Crystal record: HfNb2WO10 (P4mm)

This crystal was built from HfV2WO10 (P4; itself made from NbVO5 by substitution) by replacing V by Nb.

Our DFT code relaxed the cell in HSE06, with our DFT code's soft PAW datasets, plane waves to 420 eV, Gaussian smearing of 0.02 eV, and energies, forces and stresses corrected to twice the k-points along each axis by r2SCAN's change. A copy was also relaxed with r2SCAN (our DFT code) and the machine-learned potential PET-OMat-S.

Computing times, on virtual CPUs of a shared Intel Xeon server
Method | k-points | One run
HSE06 (our DFT code) | 3×3×6 | 1.8 min on 2 CPUs
r2SCAN (our DFT code) | 4×4×7 | 1.8 min on 1 CPU
mBEEF (VASP) | 4×4×7 | not given
r2SCAN+rVV10 (our DFT code) | 4×4×7 | 66 s on 1 CPU
r2SCAN0 (VASP) | 2×2×4 | not given
PET-OMat-S | n/a | under 1 s on 1 CPU
One run is the wall time to compute the 14-atom cell from scratch, at fixed geometry with those k-points, plus any analysis of its bands, orbitals and charges, which differs between methods. Semilocal runs correct the energies, forces and stresses of HSE06 (our DFT code) for a coarse k-mesh, and a single run's time leaves them out.

Spin-orbit coupling is left out of the properties listed below, though the crystal holds W.

{"space_group": "P4mm (No. 99)", "abc_angstrom": [7.097, 7.097, 4.009], "angles": [90, 90, 90], "sites": [["O", "4e", 0, 0.3001, 0.2477], ["O", "4f", 0.237, 0.5, 0.7374], ["O", "1b", 0.5, 0.5, 0.2417], ["O", "1a", 0, 0, 0.7385], ["Nb", "2c", 0, 0.5, 0.5184], ["Hf", "1a", 0, 0, 0.2322], ["W", "1b", 0.5, 0.5, 0.8104]]}

At 0 K, HSE06 finds no imaginary vibration at the zone centre, though PBEsol in our DFT code finds a vibration that is very soft or unstable.

Method | Band gap (eV) | Formation energy (eV/atom) | Volume per atom (Å³) | Bulk modulus (GPa)
HSE06 | 2.94 | −2.670 | 14.43 | n/a
r2SCAN | 1.82 | −2.816 | 14.40 | n/a
PET-OMat-S | n/a | n/a | 14.91 | 106

In HSE06 the gap is indirect. r2SCAN0 typically makes a semiconductor's gap 0.7 eV too wide. The hybrid r2SCAN0 in the program VASP disagrees on the band gap, giving 4.06 eV.